Crystal record: Hf4Nb3 (I4/mmm)

This crystal was modelled from Ta4Mo3 (I4/mmm) by replacing Mo by Nb, then replacing Ta by Hf.

How was it computed?
Structure relaxed by r2SCAN in a DFT program. Relaxed separately: the hybrid HSE06 and PBEsol.

Computing times, on virtual CPUs of a shared AMD EPYC server
Method | k-points | One run
r2SCAN | 11×11×11 | 2.2 min on 1 CPU
PBEsol | 11×11×11 | 88 s on 1 CPU
r2SCAN+SOC | 11×11×11 | 88 s on 4 CPUs
HSE06 | 9×9×9 | 42 s on 16 CPUs
One run is the wall time to compute the 7-atom cell from scratch, at fixed geometry with those k-points, plus any analysis of its bands, orbitals and charges, which differs between methods.

A machine-learned potential finds that this structure, once disturbed, distorts and gains at least 31 meV per atom. HSE06 tends to make a metal's bands too wide and its moments too large, so a GGA is often nearer to measurement. The density of states is a broadened average over interpolated bands, and can be 20% or more from the value at the Fermi level itself.

Where are the atoms?
The crystal is tetragonal (I4/mmm). Its primitive cell in extended XYZ format, in Å:
7
Lattice="0 -3.6018 0 -3.6018 0 0 1.8009 -1.8009 -10.9813" pbc="T T T"
Nb 0 0 0
Nb -1.801 -1.801 -7.961
Nb 0 -3.602 -3.021
Hf -1.801 -1.801 -4.58
Hf 0 -3.602 -6.402
Hf -1.801 -1.801 -1.526
Hf 0 -3.602 -9.456

What does the calculation predict?
Property | r2SCAN | HSE06 | PBEsol
Formation energy (eV/atom) | 0.147 | 0.193 | 0.129
Volume per atom (Å³) | 20.35 | 20.62 | 19.62
Bulk modulus (GPa) | n/a | n/a | 127
Density of states at E_F (states/eV per atom) | 1.57 | 1.21 | 1.67
Shear modulus (GPa) | n/a | n/a | 23
Debye temperature from elasticity (K) | n/a | n/a | 175

It has no band gap in r2SCAN, and the states at the Fermi level are mainly Hf d and Nb d. It has none in HSE06 either.

What is known of its stability?
At 0 K, r2SCAN finds no imaginary vibration at the zone centre, though the machine-learned potential PET-OMat-S finds it unstable, with imaginary vibration in a supercell of 28 atoms (down to 87i cm⁻¹). In r2SCAN it is unstable against its elements.